Relaxed structures: SrNiF6

Biaxial strain was applied to SrNiF6 in the (11-20) plane. Positive strain is tensile. The atoms and the rest of the lattice relaxed, so that the only stress is the imposed one.

SrNiF6 (R-3m), -1.5% biaxial strain in the (11-20) plane, relaxed in r2SCAN:
{"group": "C2/m", "cell": {"a": 5.938, "b": 7.206, "c": 4.589, "beta": 104.59}, "sites": [["F", "4i", 0.2216, 0, 0.5741], ["F", "8j", 0.1068, 0.329, 0.7777], ["Ni", "2d", 0, 0.5, 0.5], ["Sr", "2a", 0, 0, 0]]}

SrNiF6 (R-3m), -1.5% biaxial strain in the (11-20) plane, relaxed in PBEsol:
{"group": "C2/m", "cell": {"a": 5.928, "b": 7.255, "c": 4.596, "beta": 105.13}, "sites": [["F", "4i", 0.2197, 0, 0.5721], ["F", "8j", 0.1097, 0.3299, 0.7796], ["Ni", "2d", 0, 0.5, 0.5], ["Sr", "2a", 0, 0, 0]]}

SrNiF6 (R-3m), -1.5% biaxial strain in the (11-20) plane, relaxed in r2SCAN+rVV10:
{"group": "C2/m", "cell": {"a": 5.902, "b": 7.144, "c": 4.557, "beta": 104.41}, "sites": [["F", "4i", 0.2204, 0, 0.5748], ["F", "8j", 0.1066, 0.3277, 0.7788], ["Ni", "2d", 0, 0.5, 0.5], ["Sr", "2a", 0, 0, 0]]}

SrNiF6 (R-3m), -3% biaxial strain in the (11-20) plane, relaxed in r2SCAN:
{"group": "C2/m", "cell": {"a": 5.847, "b": 7.314, "c": 4.519, "beta": 104.59}, "sites": [["F", "4i", 0.2196, 0, 0.5792], ["F", "8j", 0.1092, 0.3305, 0.7788], ["Ni", "2d", 0, 0.5, 0.5], ["Sr", "2a", 0, 0, 0]]}

SrNiF6 (R-3m), -3% biaxial strain in the (11-20) plane, relaxed in PBEsol:
{"group": "C2/m", "cell": {"a": 5.837, "b": 7.38, "c": 4.526, "beta": 105.13}, "sites": [["F", "4i", 0.2178, 0, 0.5778], ["F", "8j", 0.1123, 0.3316, 0.7805], ["Ni", "2d", 0, 0.5, 0.5], ["Sr", "2a", 0, 0, 0]]}

SrNiF6 (R-3m), -3% biaxial strain in the (11-20) plane, relaxed in r2SCAN+rVV10:
{"group": "C2/m", "cell": {"a": 5.813, "b": 7.24, "c": 4.488, "beta": 104.41}, "sites": [["F", "4i", 0.2184, 0, 0.5794], ["F", "8j", 0.1088, 0.3288, 0.7799], ["Ni", "2d", 0, 0.5, 0.5], ["Sr", "2a", 0, 0, 0]]}

SrNiF6 (R-3m), -4.5% biaxial strain in the (11-20) plane, relaxed in r2SCAN:
{"group": "C2/m", "cell": {"a": 5.757, "b": 7.419, "c": 4.449, "beta": 104.59}, "sites": [["F", "4i", 0.2176, 0, 0.5834], ["F", "8j", 0.1112, 0.3316, 0.7799], ["Ni", "2d", 0, 0.5, 0.5], ["Sr", "2a", 0, 0, 0]]}

SrNiF6 (R-3m), -4.5% biaxial strain in the (11-20) plane, relaxed in PBEsol:
{"group": "C2/m", "cell": {"a": 5.747, "b": 7.508, "c": 4.456, "beta": 105.13}, "sites": [["F", "4i", 0.216, 0, 0.5827], ["F", "8j", 0.1144, 0.3331, 0.7814], ["Ni", "2d", 0, 0.5, 0.5], ["Sr", "2a", 0, 0, 0]]}

SrNiF6 (R-3m), -4.5% biaxial strain in the (11-20) plane, relaxed in r2SCAN+rVV10:
{"group": "C2/m", "cell": {"a": 5.723, "b": 7.336, "c": 4.418, "beta": 104.41}, "sites": [["F", "4i", 0.2164, 0, 0.5834], ["F", "8j", 0.1106, 0.3298, 0.7808], ["Ni", "2d", 0, 0.5, 0.5], ["Sr", "2a", 0, 0, 0]]}

SrNiF6 (R-3m), -4.5% biaxial strain in the (11-20) plane, other dimensions held, relaxed in r2SCAN:
{"group": "C2/m", "cell": {"a": 5.757, "b": 7.105, "c": 4.449, "beta": 104.59}, "sites": [["F", "4i", 0.2166, 0, 0.5783], ["F", "8j", 0.1082, 0.3262, 0.7818], ["Ni", "2d", 0, 0.5, 0.5], ["Sr", "2a", 0, 0, 0]]}

SrNiF6 (R-3m), -4.5% biaxial strain in the (11-20) plane, other dimensions held, relaxed in PBEsol:
{"group": "C2/m", "cell": {"a": 5.747, "b": 7.133, "c": 4.456, "beta": 105.13}, "sites": [["F", "4i", 0.2147, 0, 0.5765], ["F", "8j", 0.1105, 0.3264, 0.7837], ["Ni", "2d", 0, 0.5, 0.5], ["Sr", "2a", 0, 0, 0]]}

SrNiF6 (R-3m), -4.5% biaxial strain in the (11-20) plane, other dimensions held, relaxed in r2SCAN+rVV10:
{"group": "C2/m", "cell": {"a": 5.723, "b": 7.05, "c": 4.418, "beta": 104.41}, "sites": [["F", "4i", 0.2155, 0, 0.5788], ["F", "8j", 0.1081, 0.325, 0.7827], ["Ni", "2d", 0, 0.5, 0.5], ["Sr", "2a", 0, 0, 0]]}
